Relaxed structures: Mo2RuNi

Films of Mo2RuNi with (100) faces were cut to different thicknesses. Each has the bulk's composition, and bare surfaces. Indices refer to the conventional cell of the ordered crystal (I4/mmm). On the tetragonal axes of the simpler crystal in which Ni and Ru aren't told apart, (100) is of the type {110}. The in-plane lattice was held at the bulk's, and all atoms relaxed.

Mo2RuNi (I4/mmm), relaxed in PBEsol:
{"group": "I4/mmm", "cell": {"a": 3.783, "c": 7.563}, "sites": [["Mo", "4d", 0, 0.5, 0.25], ["Ni", "2a", 0, 0, 0], ["Ru", "2b", 0, 0, 0.5]]}

The (100) surface of Mo2RuNi (I4/mmm), 3.8 Å film, relaxed in r2SCAN:
8
Lattice="7.5992 0 0 0 3.8024 0 0 0 14.8924" pbc="T T F"
Mo 1.995 0 6.622
Mo 5.605 0 6.622
Ru 0 1.901 6.586
Ni 3.8 1.901 6.7
Ni 0 0 8.192
Ru 3.8 0 8.307
Mo 1.805 1.901 8.271
Mo 5.794 1.901 8.271

The (100) surface of Mo2RuNi (I4/mmm), 3.8 Å film, relaxed in PBEsol:
8
Lattice="7.5633 0 0 0 3.7826 0 0 0 14.8924" pbc="T T F"
Mo 1.967 0 6.618
Mo 5.596 0 6.618
Ru 0 1.891 6.603
Ni 3.782 1.891 6.688
Ni 0 0 8.205
Ru 3.782 0 8.289
Mo 1.815 1.891 8.274
Mo 5.748 1.891 8.274

The (100) surface of Mo2RuNi (I4/mmm), 5.7 Å film, relaxed in r2SCAN:
12
Lattice="7.5992 0 0 0 3.8024 0 0 0 16.7847" pbc="T T F"
Mo 1.891 0 6.548
Mo 5.709 0 6.548
Ru 0 1.901 6.572
Ni 3.8 1.901 6.654
Ni 0 0 8.392
Ru 3.8 0 8.392
Mo 1.839 1.901 8.392
Mo 5.761 1.901 8.392
Ni 3.8 1.901 10.13
Mo 1.891 0 10.237
Mo 5.709 0 10.237
Ru 0 1.901 10.212

The (100) surface of Mo2RuNi (I4/mmm), 5.7 Å film, relaxed in PBEsol:
12
Lattice="7.5633 0 0 0 3.7826 0 0 0 16.7847" pbc="T T F"
Mo 1.882 0 6.552
Mo 5.681 0 6.552
Ru 0 1.891 6.58
Ni 3.782 1.891 6.66
Ni 0 0 8.392
Ru 3.782 0 8.392
Mo 1.834 1.891 8.392
Mo 5.729 1.891 8.392
Ni 3.782 1.891 10.125
Mo 1.882 0 10.233
Mo 5.681 0 10.233
Ru 0 1.891 10.205

The (100) surface of Mo2RuNi (I4/mmm), 7.6 Å film, relaxed in r2SCAN:
16
Lattice="7.5992 0 0 0 3.8024 0 0 0 18.6771" pbc="T T F"
Mo 1.872 0 6.58
Mo 5.727 0 6.58
Ru 0 1.901 6.567
Ni 3.8 1.901 6.65
Mo 1.869 1.901 8.334
Mo 5.73 1.901 8.334
Ni 0 0 8.403
Ru 3.8 0 8.36
Mo 1.931 0 10.343
Mo 5.669 0 10.343
Ru 0 1.901 10.318
Ni 3.8 1.901 10.274
Ni 0 0 12.027
Ru 3.8 0 12.11
Mo 1.928 1.901 12.097
Mo 5.672 1.901 12.097

The (100) surface of Mo2RuNi (I4/mmm), 7.6 Å film, relaxed in PBEsol:
16
Lattice="7.5633 0 0 0 3.7826 0 0 0 18.6771" pbc="T T F"
Mo 1.859 0 6.589
Mo 5.704 0 6.589
Ru 0 1.891 6.578
Ni 3.782 1.891 6.662
Mo 1.861 1.891 8.342
Mo 5.702 1.891 8.342
Ni 0 0 8.408
Ru 3.782 0 8.364
Mo 1.92 0 10.335
Mo 5.643 0 10.335
Ru 0 1.891 10.313
Ni 3.782 1.891 10.269
Ni 0 0 12.015
Ru 3.782 0 12.1
Mo 1.923 1.891 12.088
Mo 5.641 1.891 12.088
